Relaxed structures: TiBr2I

One point defect at a time was put into TiBr2I: Ti vacancy; Ti-on-I antisite. The perfect cell has 32 atoms. Its lattice was held, and the atoms relaxed.

TiBr2I (Ama2), spin-polarized, relaxed in rVV10:
{"group": "Ama2", "cell": {"a": 6.089, "b": 6.628, "c": 12.11}, "sites": [["Br", "4b", 0.25, 0.1608, 0.8484], ["Br", "4b", 0.25, 0.1846, 0.4915], ["I", "4b", 0.25, 0.1846, 0.1648], ["Ti", "4a", 0, 0, 0]]}

A neutral Ti vacancy in TiBr2I (Ama2), 32-atom cell, spin-polarized, relaxed in rVV10:
{"group": "P2", "cell": {"a": 9.0, "b": 12.11, "c": 9.0, "beta": 94.85}, "sites": [["Br", "2e", 0.0312, 0.9914, 0.72], ["Br", "2e", 0.0453, 0.3502, 0.7048], ["Br", "2e", 0.2146, 0.842, 0.0448], ["Br", "2e", 0.2177, 0.4921, 0.0326], ["Br", "2e", 0.2823, 0.4921, 0.4677], ["Br", "2e", 0.295, 0.8545, 0.4531], ["Br", "2e", 0.4544, 0.3502, 0.7954], ["Br", "2e", 0.4741, 0.996, 0.779], ["I", "2e", 0.0337, 0.6657, 0.7166], ["I", "2e", 0.2156, 0.1604, 0.0332], ["I", "2e", 0.2819, 0.1621, 0.4618], ["I", "2e", 0.4665, 0.6651, 0.7829], ["Ti", "1b", 0, 0.5012, 0.5], ["Ti", "1c", 0.5, 0.5008, 0], ["Ti", "1d", 0.5, 0.0047, 0.5], ["Ti", "2e", 0.222, 0.9929, 0.2196], ["Ti", "2e", 0.2503, 0.5009, 0.7506]]}

A neutral Ti-on-I antisite in TiBr2I (Ama2), 32-atom cell, spin-polarized, relaxed in rVV10:
32
Lattice="-6.0895 6.6276 0 6.0895 6.6276 0 0 0 -12.11" pbc="T T T"
Ti -3.132 6.696 -12.099
Ti 0.087 6.696 -12.099
Br 1.564 2.22 -12.013
Br -1.522 4.636 -11.971
Br 1.48 8.847 -12.013
Br -1.522 11.349 -11.996
Br -1.522 7.746 -10.283
Br 4.567 7.866 -10.326
Br -4.559 5.672 -10.205
Br 1.514 5.672 -10.205
I 1.248 2.307 -8.17
I 1.797 8.934 -8.17
I -1.522 11.215 -8.153
Ti -1.522 2.184 -7.776
Br -1.522 7.908 -6.421
Br -4.52 5.427 -6.105
Br 1.475 5.427 -6.105
Ti -2.962 10.014 -6.074
Ti -0.083 10.014 -6.074
Ti 0.01 3.314 -5.826
Ti 3.035 9.942 -5.826
Br 4.567 7.753 -5.515
Br 1.693 2.162 -4.262
Br -1.522 4.684 -4.316
Br 1.352 8.789 -4.262
Br -1.522 11.055 -4.207
I -4.554 5.44 -2.028
I 1.509 5.44 -2.028
I -1.522 7.908 -1.969
I 4.567 7.981 -1.894
Ti -5.902 6.707 -0.021
Ti 2.857 6.707 -0.021
